Monoclinic Au3Ag5 from first principles

The starting structure is that of Ag (P6_3/mmc), with 3/8 of the Ag replaced by Au in one ordered arrangement.

The geometry is from PBEsol (VASP, 450 eV cutoff) under symmetry constraints. Values from the machine-learned potential SevenNet-l3i5 follow a separate relaxation.

Computing times, on virtual CPUs of a shared server
Method | k-points | One run
PBEsol (VASP) | 6×14×6 | 3 min on 2 CPUs
SevenNet-l3i5 | n/a | under 1 s on 1 CPU
One run is the wall time to compute the 8-atom cell from scratch, at fixed geometry with those k-points, plus any analysis of its bands, orbitals and charges, which differs between methods.

The density of states is a broadened average over interpolated bands, and can be 20% or more from the value at the Fermi level itself. The k-mesh alone can make changes of about 3% in the density of states, so its trend here is hardly resolved.

{"space_group": "Pm (No. 6)", "abc_angstrom": [6.855, 2.852, 6.873], "angles": [90, 93.08, 90], "sites": [["Ag", "1b", 0.7071, 0.5, 0.5422], ["Ag", "1a", 0.9564, 0, 0.2922], ["Ag", "1a", 0.5439, 0, 0.2072], ["Ag", "1b", 0.7916, 0.5, 0.9577], ["Ag", "1a", 0.4584, 0, 0.7934], ["Au", "1a", 0.0398, 0, 0.7066], ["Au", "1b", 0.2952, 0.5, 0.4577], ["Au", "1b", 0.2076, 0.5, 0.0432]]}

At 0 K, SevenNet-l3i5 finds no imaginary vibration in a supercell of 32 atoms.

Property | Method and value
Formation energy (eV/atom) | PBEsol gives −0.031, SevenNet-l3i5 gives −0.021
Volume per atom (Å³) | PBEsol gives 16.77, SevenNet-l3i5 gives 18.10
Bulk modulus (GPa) | SevenNet-l3i5 gives 110
Density of states at E_F (states/eV per atom) | PBEsol gives 0.28

It has no band gap in PBEsol.